Computed properties of TiPtGe (P-6m2)

This crystal was built from TiIrGe (P-6m2) by replacing Ir by Pt.

How was it computed?
Structure relaxed by r2SCAN in our DFT code. Relaxed separately: PBEsol (our DFT code).

Computing times, on virtual CPUs of a shared AMD EPYC server
Method | k-points | One run
r2SCAN (our DFT code) | 11×11×14 | 40 s on 1 CPU
PBEsol (our DFT code) | 11×11×14 | 23 s on 1 CPU
OFR2 (VASP) | 11×11×14 | not given
TPSS (VASP) | 11×11×14 | not given
HSE06 (our DFT code) | 9×9×11 | 29 s on 4 CPUs
HISS+SOC (our DFT code) | 9×9×11 | 82 s on 12 CPUs
RPA@r2SCAN (VASP) | n/a | not given
PBEsol+DMFT (w2dynamics) | 22×16×16 | not given
One run is the wall time to compute the 3-atom cell from scratch, at fixed geometry with those k-points, plus any analysis of its bands, orbitals and charges, which differs between methods. The RPA's time for a cell covers about twenty starts of its program, on the primitive cell and several k-meshes, which count as one run. DMFT's k-points and times are for primitive cells, which can have fewer atoms, and one run covers its bands and all the iterations of its loop.

The plasma energy is the unscreened one, from the bands' slopes on the Fermi surface, which was sampled on a fine grid of its own, and not on the k-mesh. It is not the plasmon's energy, which is shifted by transitions between bands. Among metals that have been measured, Drude fits to optical data mostly come within 10% of such values for simple and noble metals. They are up to about 40% lower for transition metals and their compounds, and lower still for strongly correlated ones. The mean over directions is a root mean square. Spin-orbit coupling can matter with Pt: in tests on metals with 5d elements, it lowered the plasma energy by 5% typically and 17% at most. The resistivity is only the part that phonons cause in a perfect, ordered crystal, by the Boltzmann equation with harmonic phonons and no thermal expansion. In tests, half of 74 compounds measured 1.1 to 2 times r2SCAN's value, or 1.2 to 2.1 times PBEsol's, in part from their defects. A quarter measured more, carbides often several times as much, and a few about a third less than was computed. Spin-orbit coupling is left out, and can matter with Pt: in tests with Ta, W, Re, Ir and Pt, leaving it out put the resistivity 4 to 36% low. The mean over directions is the inverse of the mean conductivity, and is near a polycrystal's value.

Where are the atoms?
The crystal is hexagonal (P-6m2). Its primitive cell in extended XYZ format, in Å:
3
Lattice="4.3039 0 0 -2.1519 3.7273 0 0 0 2.871" pbc="T T T"
Ti 0 0 0
Ge 2.152 1.242 1.435
Pt 0 2.485 1.435

What is known of its stability?
At 0 K, r2SCAN finds no imaginary vibration in a supercell of 240 atoms, though the machine-learned potential SevenNet-l3i5 finds it unstable against strain. The RPA's numerical error is about 5 meV per atom in a crystal with a clear gap and 15 in one without, or at times three times that, so it doesn't resolve smaller differences. In RPA@r2SCAN (VASP), at the r2SCAN geometry, this crystal's formation energy from the elements is −0.781 eV/atom.

What does the calculation predict?
Property | Method and value
Formation energy (eV/atom) | r2SCAN gives −0.800, PBEsol gives −0.820
Volume per atom (Å³) | r2SCAN gives 15.35, PBEsol gives 15.07
Resistivity from phonons at 300 K (mean over directions), in μΩ cm | r2SCAN gives 37.6, PBEsol gives 35.6
Drude plasma energy (mean over directions), in eV | r2SCAN gives 2.80, PBEsol gives 2.76

It has no band gap in r2SCAN, and the states at the Fermi level are mainly Ti d and Pt d. It has none in HSE06 or HISS+SOC either. Dynamical mean-field theory (PBEsol+DMFT in w2dynamics; U = 3.7 eV and J = 0.57 eV on Ti d) describes the paramagnet at 600 K. Such results depend on U and J. The paramagnet is a Fermi liquid. It has a mass enhancement of 1.2 and no large unscreened d moment.

What has been measured?
A sample of this composition has been made, with a cell that fits Pnma (Ackerbauer, 2009).